Relaxed structures: Ni2SiO4

In Ni2SiO4, one Si atom in 8 was replaced by P or As. All runs used one cell of 56 atoms, in which the atoms and the lattice relaxed.

P substituting for Si in Ni2SiO4 (Fd-3m), 1 in 8, spin-polarized, relaxed in r2SCAN:
{"group": "P-43m", "cell": {"a": 8.049}, "sites": [["Ni", "4e", 0.3751, 0.3751, 0.3751], ["Ni", "12i", 0.1253, 0.1253, 0.3771], ["O", "4e", 0.1116, 0.1116, 0.1116], ["O", "4e", 0.3685, 0.3685, 0.6315], ["O", "12i", 0.1187, 0.381, 0.381], ["O", "12i", 0.1305, 0.1305, 0.6325], ["P", "1a", 0, 0, 0], ["Si", "3c", 0, 0.5, 0.5], ["Si", "4e", 0.2496, 0.2496, 0.7504]]}

P substituting for Si in Ni2SiO4 (Fd-3m), 1 in 8, spin-polarized, relaxed in PBEsol:
{"group": "P-43m", "cell": {"a": 8.024}, "sites": [["Ni", "4e", 0.3752, 0.3752, 0.3752], ["Ni", "12i", 0.1257, 0.1257, 0.377], ["O", "4e", 0.1125, 0.1125, 0.1125], ["O", "4e", 0.3693, 0.3693, 0.6307], ["O", "12i", 0.1195, 0.3801, 0.3801], ["O", "12i", 0.1296, 0.1296, 0.6313], ["P", "1a", 0, 0, 0], ["Si", "3c", 0, 0.5, 0.5], ["Si", "4e", 0.2497, 0.2497, 0.7503]]}

P substituting for Si in Ni2SiO4 (Fd-3m), 1 in 8, spin-polarized, relaxed in r2SCAN+rVV10:
{"group": "P-43m", "cell": {"a": 8.028}, "sites": [["Ni", "4e", 0.3751, 0.3751, 0.3751], ["Ni", "12i", 0.1253, 0.1253, 0.3769], ["O", "4e", 0.1118, 0.1118, 0.1118], ["O", "4e", 0.3687, 0.3687, 0.6313], ["O", "12i", 0.1189, 0.3809, 0.3809], ["O", "12i", 0.1304, 0.1304, 0.6324], ["P", "1a", 0, 0, 0], ["Si", "3c", 0, 0.5, 0.5], ["Si", "4e", 0.2497, 0.2497, 0.7503]]}

As substituting for Si in Ni2SiO4 (Fd-3m), 1 in 8, spin-polarized, relaxed in r2SCAN:
{"group": "P-43m", "cell": {"a": 8.081}, "sites": [["As", "1a", 0, 0, 0], ["Ni", "4e", 0.3755, 0.3755, 0.3755], ["Ni", "12i", 0.1271, 0.1271, 0.3799], ["O", "4e", 0.131, 0.131, 0.131], ["O", "4e", 0.3684, 0.3684, 0.6317], ["O", "12i", 0.1195, 0.3823, 0.3823], ["O", "12i", 0.1305, 0.1305, 0.6334], ["Si", "3c", 0, 0.5, 0.5], ["Si", "4e", 0.2496, 0.2496, 0.7504]]}

As substituting for Si in Ni2SiO4 (Fd-3m), 1 in 8, spin-polarized, relaxed in PBEsol:
{"group": "P-43m", "cell": {"a": 8.054}, "sites": [["As", "1a", 0, 0, 0], ["Ni", "4e", 0.3756, 0.3756, 0.3756], ["Ni", "12i", 0.1267, 0.1267, 0.3796], ["O", "4e", 0.1303, 0.1303, 0.1303], ["O", "4e", 0.3692, 0.3692, 0.6308], ["O", "12i", 0.1204, 0.3812, 0.3812], ["O", "12i", 0.1296, 0.1296, 0.6327], ["Si", "3c", 0, 0.5, 0.5], ["Si", "4e", 0.2496, 0.2496, 0.7504]]}

As substituting for Si in Ni2SiO4 (Fd-3m), 1 in 8, spin-polarized, relaxed in r2SCAN+rVV10:
{"group": "P-43m", "cell": {"a": 8.061}, "sites": [["As", "1a", 0, 0, 0], ["Ni", "4e", 0.3755, 0.3755, 0.3755], ["Ni", "12i", 0.127, 0.127, 0.38], ["O", "4e", 0.1311, 0.1311, 0.1311], ["O", "4e", 0.3685, 0.3685, 0.6315], ["O", "12i", 0.1197, 0.3821, 0.3821], ["O", "12i", 0.1303, 0.1303, 0.6333], ["Si", "3c", 0, 0.5, 0.5], ["Si", "4e", 0.2496, 0.2496, 0.7504]]}

As substituting for Si in Ni2SiO4 (Fd-3m), 1 in 8, spin-polarized, relaxed in HSE06:
{"group": "P-43m", "cell": {"a": 8.089}, "sites": [["As", "1a", 0, 0, 0], ["Ni", "4e", 0.3755, 0.3755, 0.3755], ["Ni", "12i", 0.1272, 0.1272, 0.38], ["O", "4e", 0.1311, 0.1311, 0.1311], ["O", "4e", 0.3683, 0.3683, 0.6317], ["O", "12i", 0.1193, 0.3825, 0.3825], ["O", "12i", 0.1308, 0.1308, 0.6333], ["Si", "3c", 0, 0.5, 0.5], ["Si", "4e", 0.2498, 0.2498, 0.7502]]}
